Relaxed structures: Rb2CaMgSb2

One point defect at a time was put into Rb2CaMgSb2: Rb-on-Ca antisite; Rb vacancy. The perfect cell has 24 atoms. Its lattice was held, and the atoms relaxed.

Rb2CaMgSb2 (P-4m2), relaxed in r2SCAN+D4:
{"group": "P-4m2", "cell": {"a": 5.105, "c": 8.533}, "sites": [["Ca", "1a", 0, 0, 0], ["Mg", "1b", 0.5, 0.5, 0], ["Rb", "2g", 0, 0.5, 0.3592], ["Sb", "2g", 0, 0.5, 0.8033]]}

A neutral Rb-on-Ca antisite in Rb2CaMgSb2 (P-4m2), 24-atom cell, spin-polarized, relaxed in r2SCAN:
{"group": "I-4m2", "cell": {"a": 10.243, "c": 17.133}, "sites": [["Ca", "2a", 0, 0, 0], ["Ca", "4f", 0, 0.5, 0.5062], ["Mg", "8g", 0.2453, 0.2453, 0], ["Rb", "2b", 0, 0, 0.5], ["Rb", "8i", 0, 0.2455, 0.6784], ["Rb", "8i", 0, 0.2484, 0.1798], ["Sb", "8i", 0, 0.2472, 0.8999], ["Sb", "8i", 0, 0.2685, 0.3973]]}

A neutral Rb-on-Ca antisite in Rb2CaMgSb2 (P-4m2), 24-atom cell, spin-polarized, relaxed in PBEsol:
{"group": "I-4m2", "cell": {"a": 10.124, "c": 16.946}, "sites": [["Ca", "2b", 0, 0, 0.5], ["Ca", "4f", 0, 0.5, 0.0065], ["Mg", "8g", 0.2458, 0.2458, 0.5], ["Rb", "2a", 0, 0, 0], ["Rb", "8i", 0, 0.2458, 0.1782], ["Rb", "8i", 0, 0.2481, 0.6793], ["Sb", "8i", 0, 0.2471, 0.3985], ["Sb", "8i", 0, 0.2685, 0.8962]]}

A neutral Rb-on-Ca antisite in Rb2CaMgSb2 (P-4m2), 24-atom cell, spin-polarized, relaxed in r2SCAN+D4:
{"group": "I-4m2", "cell": {"a": 10.21, "c": 17.067}, "sites": [["Ca", "2a", 0, 0, 0], ["Ca", "4f", 0, 0.5, 0.5063], ["Mg", "8g", 0.2454, 0.2454, 0], ["Rb", "2b", 0, 0, 0.5], ["Rb", "8i", 0, 0.2453, 0.6786], ["Rb", "8i", 0, 0.2482, 0.18], ["Sb", "8i", 0, 0.2472, 0.8995], ["Sb", "8i", 0, 0.2685, 0.397]]}

A neutral Rb vacancy in Rb2CaMgSb2 (P-4m2), 24-atom cell, spin-polarized, relaxed in r2SCAN:
23
Lattice="0 10.2433 0 -10.2433 0 0 5.1216 5.1216 8.5663" pbc="T T T"
Mg -7.717 2.561 0.007
Mg -2.526 2.561 0.007
Mg -7.688 7.682 0.042
Mg -2.556 7.682 0.042
Ca 0 0.063 0.052
Ca 0 5.058 0.052
Sb -7.659 5.136 1.667
Sb -2.585 5.136 1.667
Sb -7.659 10.228 1.667
Sb -2.585 10.228 1.667
Rb -5.122 2.561 3.096
Rb -5.122 7.682 3.069
Rb 0 7.682 3.058
Rb -2.476 5.023 5.436
Rb 2.476 5.023 5.436
Rb -2.476 10.342 5.436
Rb 2.476 10.342 5.436
Sb -5.122 7.682 6.84
Sb 0 7.682 6.854
Sb -5.122 12.804 6.957
Sb 0 12.804 6.995
Ca 0 5.168 8.563
Ca 0 10.197 8.563

A neutral Rb vacancy in Rb2CaMgSb2 (P-4m2), 24-atom cell, spin-polarized, relaxed in PBEsol:
23
Lattice="0 10.1237 0 -10.1237 0 0 5.0618 5.0618 8.4729" pbc="T T T"
Mg -7.622 2.531 0.006
Mg -2.501 2.531 0.006
Mg -7.589 7.593 0.041
Mg -2.534 7.593 0.041
Ca 0 0.066 0.054
Ca 0 4.996 0.054
Sb -7.569 5.074 1.673
Sb -2.555 5.074 1.673
Sb -7.569 10.112 1.673
Sb -2.555 10.112 1.673
Rb -5.062 7.593 3.021
Rb 0 7.593 3.01
Rb -5.062 2.531 3.053
Rb -2.449 4.965 5.386
Rb 2.449 4.965 5.386
Rb -2.449 10.22 5.386
Rb 2.449 10.22 5.386
Sb -5.062 7.593 6.739
Sb 0 7.593 6.753
Sb -5.062 12.655 6.864
Sb 0 12.655 6.89
Ca 0 5.106 8.468
Ca 0 10.08 8.468
